Relaxed structures: Mn3Sn2

Shear strain was applied to Mn3Sn2 between [100] and [010]. The strain is the decrease of the right angle between them, in hundredths of a radian. Only the atoms relaxed in the strained cells.

Mn3Sn2 (Pnma), spin-polarized, relaxed in PBEsol:
{"group": "Pnma", "cell": {"a": 7.257, "b": 5.276, "c": 8.252}, "sites": [["Mn", "4c", 0.0879, 0.25, 0.8817], ["Mn", "8d", 0.2298, 0.5107, 0.1262], ["Sn", "4c", 0.0579, 0.75, 0.4079], ["Sn", "4c", 0.1013, 0.75, 0.8519]]}

Mn3Sn2 (Pnma), spin-polarized, relaxed in r2SCAN (doubtful):
{"group": "Pnma", "cell": {"a": 7.606, "b": 5.6, "c": 8.695}, "sites": [["Mn", "4c", 0.0887, 0.25, 0.8788], ["Mn", "8d", 0.2341, 0.5069, 0.1307], ["Sn", "4c", 0.0612, 0.75, 0.4047], ["Sn", "4c", 0.0984, 0.75, 0.8591]]}

Mn3Sn2 (Pnma), spin-polarized, relaxed in HSE06 (doubtful):
{"group": "Pnma", "cell": {"a": 7.848, "b": 5.897, "c": 8.989}, "sites": [["Mn", "4c", 0.0883, 0.25, 0.875], ["Mn", "8d", 0.2374, 0.5007, 0.1316], ["Sn", "4c", 0.0576, 0.75, 0.4084], ["Sn", "4c", 0.099, 0.75, 0.8635]]}

Mn3Sn2 (Pnma), +1.8% shear strain between [100] and [010], spin-polarized, relaxed in PBEsol:
{"group": "P2_1/c", "cell": {"a": 5.276, "b": 8.252, "c": 7.257, "beta": 91.03}, "sites": [["Mn", "4e", 0.0103, 0.126, 0.2304], ["Mn", "4e", 0.253, 0.1183, 0.9121], ["Mn", "4e", 0.4889, 0.1265, 0.2292], ["Sn", "4e", 0.2479, 0.648, 0.6014], ["Sn", "4e", 0.2516, 0.0921, 0.5579]]}

Mn3Sn2 (Pnma), +1.8% shear strain between [100] and [010], spin-polarized, relaxed in r2SCAN (doubtful):
{"group": "P2_1/c", "cell": {"a": 5.601, "b": 8.695, "c": 7.605, "beta": 91.03}, "sites": [["Mn", "4e", 0.0074, 0.1309, 0.2336], ["Mn", "4e", 0.2503, 0.1212, 0.9112], ["Mn", "4e", 0.4935, 0.1306, 0.2345], ["Sn", "4e", 0.2497, 0.6408, 0.5985], ["Sn", "4e", 0.2504, 0.095, 0.561]]}

Mn3Sn2 (Pnma), +1.8% shear strain between [100] and [010], spin-polarized, relaxed in HSE06 (doubtful):
{"group": "P2_1/c", "cell": {"a": 5.898, "b": 8.992, "c": 7.851, "beta": 91.03}, "sites": [["Mn", "4e", 0.0006, 0.1316, 0.2366], ["Mn", "4e", 0.2504, 0.1247, 0.9112], ["Mn", "4e", 0.4992, 0.1315, 0.2378], ["Sn", "4e", 0.2497, 0.6364, 0.5992], ["Sn", "4e", 0.2505, 0.0917, 0.5575]]}

Mn3Sn2 (Pnma), +3.6% shear strain between [100] and [010], spin-polarized, relaxed in PBEsol:
{"group": "P2_1/c", "cell": {"a": 5.277, "b": 8.252, "c": 7.258, "beta": 92.06}, "sites": [["Mn", "4e", 0.0099, 0.1259, 0.2309], ["Mn", "4e", 0.2561, 0.1183, 0.9122], ["Mn", "4e", 0.4884, 0.1268, 0.2287], ["Sn", "4e", 0.2458, 0.6479, 0.6018], ["Sn", "4e", 0.2532, 0.0921, 0.5581]]}

Mn3Sn2 (Pnma), +3.6% shear strain between [100] and [010], spin-polarized, relaxed in r2SCAN (doubtful):
{"group": "P2_1/c", "cell": {"a": 5.601, "b": 8.695, "c": 7.606, "beta": 92.06}, "sites": [["Mn", "4e", 0.0078, 0.1312, 0.2332], ["Mn", "4e", 0.2507, 0.1212, 0.9111], ["Mn", "4e", 0.4939, 0.1305, 0.2349], ["Sn", "4e", 0.2492, 0.6405, 0.5988], ["Sn", "4e", 0.2509, 0.095, 0.561]]}

Mn3Sn2 (Pnma), +3.6% shear strain between [100] and [010], spin-polarized, relaxed in HSE06 (doubtful):
{"group": "P2_1/c", "cell": {"a": 5.899, "b": 8.992, "c": 7.852, "beta": 92.06}, "sites": [["Mn", "4e", 0.0005, 0.1317, 0.2361], ["Mn", "4e", 0.2509, 0.1246, 0.9113], ["Mn", "4e", 0.499, 0.1314, 0.2386], ["Sn", "4e", 0.2495, 0.6363, 0.5995], ["Sn", "4e", 0.2509, 0.0919, 0.5576]]}

Mn3Sn2 (Pnma), +5.4% shear strain between [100] and [010], spin-polarized, relaxed in PBEsol:
{"group": "P2_1/c", "cell": {"a": 5.278, "b": 8.252, "c": 7.26, "beta": 93.09}, "sites": [["Mn", "4e", 0.0094, 0.1259, 0.2313], ["Mn", "4e", 0.2593, 0.1182, 0.9123], ["Mn", "4e", 0.4879, 0.1273, 0.2283], ["Sn", "4e", 0.2436, 0.6475, 0.6024], ["Sn", "4e", 0.2547, 0.0922, 0.5582]]}

Mn3Sn2 (Pnma), +5.4% shear strain between [100] and [010], spin-polarized, relaxed in r2SCAN (doubtful):
{"group": "P2_1/c", "cell": {"a": 5.602, "b": 8.695, "c": 7.608, "beta": 93.09}, "sites": [["Mn", "4e", 0.0083, 0.1315, 0.2329], ["Mn", "4e", 0.2513, 0.121, 0.9109], ["Mn", "4e", 0.4943, 0.1305, 0.2355], ["Sn", "4e", 0.2487, 0.6402, 0.5994], ["Sn", "4e", 0.2513, 0.0952, 0.561]]}

Mn3Sn2 (Pnma), +5.4% shear strain between [100] and [010], spin-polarized, relaxed in HSE06 (doubtful):
{"group": "P2_1/c", "cell": {"a": 5.9, "b": 8.992, "c": 7.853, "beta": 93.09}, "sites": [["Mn", "4e", 0.0002, 0.1319, 0.2361], ["Mn", "4e", 0.2513, 0.1246, 0.9123], ["Mn", "4e", 0.4988, 0.1309, 0.2407], ["Sn", "4e", 0.2493, 0.6362, 0.5999], ["Sn", "4e", 0.2506, 0.0925, 0.5584]]}
